Relaxed structures: Ta2CoAl3

Films of Ta2CoAl3 with (10-10) faces were cut to different thicknesses. Each has the bulk's composition, and bare surfaces. Indices refer to the conventional cell of the ordered crystal (P63/mmc). The in-plane lattice was held at the bulk's, and all atoms relaxed.

The (10-10) surface of Ta2CoAl3 (P63/mmc), 4.4 Å film, spin-polarized, relaxed in PBEsol:
12
Lattice="5.0633 0 0 0 7.7689 0 0 0 15.9287" pbc="T T F"
Al 2.532 1.942 6.501
Ta 0 0.544 6.821
Ta 0 3.34 6.821
Al 1.254 5.827 7.042
Al 3.809 5.827 7.042
Co 2.532 0 7.964
Co 2.532 3.884 7.964
Al 1.254 1.942 8.887
Al 3.809 1.942 8.887
Ta 0 4.429 9.108
Ta 0 7.225 9.108
Al 2.532 5.827 9.428

The (10-10) surface of Ta2CoAl3 (P63/mmc), 4.4 Å film, spin-polarized, relaxed in r2SCAN (doubtful):
12
Lattice="5.0699 0 0 0 7.8195 0 0 0 15.9287" pbc="T T F"
Al 2.535 1.955 6.442
Ta 0 0.536 6.774
Ta 0 3.374 6.774
Al 1.252 5.865 7.095
Al 3.818 5.865 7.095
Co 2.535 0 7.964
Co 2.535 3.91 7.964
Al 1.252 1.955 8.834
Al 3.818 1.955 8.834
Ta 0 4.445 9.155
Ta 0 7.284 9.155
Al 2.535 5.865 9.486

The (10-10) surface of Ta2CoAl3 (P63/mmc), 8.8 Å film, relaxed in PBEsol:
24
Lattice="5.0633 0 0 0 7.7689 0 0 0 20.3136" pbc="T T F"
Al 2.532 1.942 6.403
Ta 0 0.539 6.843
Ta 0 3.345 6.843
Al 1.232 5.827 7.085
Al 3.831 5.827 7.085
Co 2.532 3.9 7.817
Co 2.532 7.753 7.817
Al 1.288 1.942 8.77
Al 3.775 1.942 8.77
Al 2.532 5.827 9.329
Ta 0 4.386 9.443
Ta 0 7.267 9.443
Ta 2.532 0.502 10.871
Ta 2.532 3.383 10.871
Al 0 1.942 10.985
Al 1.243 5.827 11.544
Al 3.82 5.827 11.544
Co 0 0.016 12.497
Co 0 3.868 12.497
Al 1.3 1.942 13.229
Al 3.764 1.942 13.229
Ta 2.532 4.423 13.471
Ta 2.532 7.23 13.471
Al 0 5.827 13.911

The (10-10) surface of Ta2CoAl3 (P63/mmc), 8.8 Å film, relaxed in r2SCAN:
24
Lattice="5.0699 0 0 0 7.8195 0 0 0 20.3136" pbc="T T F"
Al 2.535 1.955 6.406
Ta 0 0.542 6.822
Ta 0 3.368 6.822
Al 1.233 5.865 7.101
Al 3.837 5.865 7.101
Co 2.535 3.927 7.81
Co 2.535 7.803 7.81
Al 1.288 1.955 8.759
Al 3.782 1.955 8.759
Al 2.535 5.865 9.334
Ta 0 4.41 9.45
Ta 0 7.319 9.45
Ta 2.535 0.501 10.864
Ta 2.535 3.409 10.864
Al 0 1.955 10.98
Al 1.247 5.865 11.555
Al 3.823 5.865 11.555
Co 0 0.017 12.504
Co 0 3.893 12.504
Al 1.302 1.955 13.213
Al 3.768 1.955 13.213
Ta 2.535 4.452 13.492
Ta 2.535 7.278 13.492
Al 0 5.865 13.908

The (10-10) surface of Ta2CoAl3 (P63/mmc), 13.2 Å film, relaxed in PBEsol:
36
Lattice="5.0633 0 0 0 7.7689 0 0 0 24.6986" pbc="T T F"
Al 2.532 1.942 6.391
Ta 0 0.54 6.832
Ta 0 3.344 6.832
Al 1.234 5.827 7.106
Al 3.829 5.827 7.106
Co 2.532 3.901 7.824
Co 2.532 7.752 7.824
Al 1.294 1.942 8.755
Al 3.769 1.942 8.755
Ta 0 4.38 9.439
Al 2.532 5.827 9.357
Ta 0 7.273 9.439
Ta 2.532 0.527 10.894
Al 0 1.942 10.915
Ta 2.532 3.357 10.894
Al 1.273 5.827 11.591
Al 3.79 5.827 11.591
Co 0 0 12.349
Co 0 3.884 12.349
Al 1.273 1.942 13.108
Al 3.79 1.942 13.108
Ta 2.532 4.412 13.805
Al 0 5.827 13.784
Ta 2.532 7.242 13.805
Ta 0 0.496 15.259
Al 2.532 1.942 15.342
Ta 0 3.388 15.259
Al 1.294 5.827 15.944
Al 3.769 5.827 15.944
Co 2.532 0.017 16.875
Co 2.532 3.867 16.875
Al 1.234 1.942 17.592
Al 3.829 1.942 17.592
Ta 0 4.424 17.867
Ta 0 7.229 17.867
Al 2.532 5.827 18.307

The (10-10) surface of Ta2CoAl3 (P63/mmc), 13.2 Å film, relaxed in r2SCAN:
36
Lattice="5.0699 0 0 0 7.8195 0 0 0 24.6986" pbc="T T F"
Al 2.535 1.955 6.392
Ta 0 0.542 6.809
Ta 0 3.368 6.809
Al 1.235 5.865 7.117
Al 3.835 5.865 7.117
Co 2.535 3.928 7.812
Co 2.535 7.801 7.812
Al 1.294 1.955 8.742
Al 3.776 1.955 8.742
Ta 0 4.406 9.44
Al 2.535 5.865 9.357
Ta 0 7.324 9.44
Ta 2.535 0.527 10.887
Al 0 1.955 10.912
Ta 2.535 3.382 10.887
Al 1.274 5.865 11.595
Al 3.796 5.865 11.595
Co 0 0 12.349
Co 0 3.91 12.349
Al 1.274 1.955 13.104
Al 3.796 1.955 13.104
Ta 2.535 4.437 13.812
Al 0 5.865 13.786
Ta 2.535 7.292 13.812
Ta 0 0.496 15.259
Al 2.535 1.955 15.341
Ta 0 3.414 15.259
Al 1.294 5.865 15.957
Al 3.776 5.865 15.957
Co 2.535 0.018 16.886
Co 2.535 3.892 16.886
Al 1.235 1.955 17.581
Al 3.835 1.955 17.581
Ta 0 4.452 17.89
Ta 0 7.277 17.89
Al 2.535 5.865 18.307
